Relaxed structures: Al4C2Sn

Hydrostatic pressure was applied to Al4C2Sn. The atoms and the lattice relaxed at each pressure.

Al4C2Sn (R3m), unstable to distortion according to a learned potential, relaxed in PBE+D3(BJ) (VASP):
{"group": "R3m", "cell": {"a": 3.234, "c": 35.131}, "sites": [["Al", "3a", 0, 0, 0.1679], ["Al", "3a", 0, 0, 0.2885], ["Al", "3a", 0, 0, 0.6792], ["Al", "3a", 0, 0, 0.8919], ["C", "3a", 0, 0, 0.2328], ["C", "3a", 0, 0, 0.9824], ["Sn", "3a", 0, 0, 0.7573]]}

Al4C2Sn (R3m), at 2 GPa, relaxed in PBE+D3(BJ) (VASP):
{"group": "R3m", "cell": {"a": 3.215, "c": 34.804}, "sites": [["Al", "3a", 0, 0, 0.1674], ["Al", "3a", 0, 0, 0.2886], ["Al", "3a", 0, 0, 0.6796], ["Al", "3a", 0, 0, 0.8914], ["C", "3a", 0, 0, 0.2326], ["C", "3a", 0, 0, 0.9827], ["Sn", "3a", 0, 0, 0.7577]]}

Al4C2Sn (R3m), at 4 GPa, relaxed in PBE+D3(BJ) (VASP):
{"group": "R3m", "cell": {"a": 3.198, "c": 34.506}, "sites": [["Al", "3a", 0, 0, 0.1091], ["Al", "3a", 0, 0, 0.3201], ["Al", "3a", 0, 0, 0.7114], ["Al", "3a", 0, 0, 0.833], ["C", "3a", 0, 0, 0.017], ["C", "3a", 0, 0, 0.7676], ["Sn", "3a", 0, 0, 0.2419]]}

Al4C2Sn (R3m), at 8 GPa, relaxed in PBE+D3(BJ) (VASP):
{"group": "R3m", "cell": {"a": 3.168, "c": 33.953}, "sites": [["Al", "3a", 0, 0, 0.1662], ["Al", "3a", 0, 0, 0.2886], ["Al", "3a", 0, 0, 0.6805], ["Al", "3a", 0, 0, 0.8902], ["C", "3a", 0, 0, 0.2321], ["C", "3a", 0, 0, 0.9835], ["Sn", "3a", 0, 0, 0.7589]]}
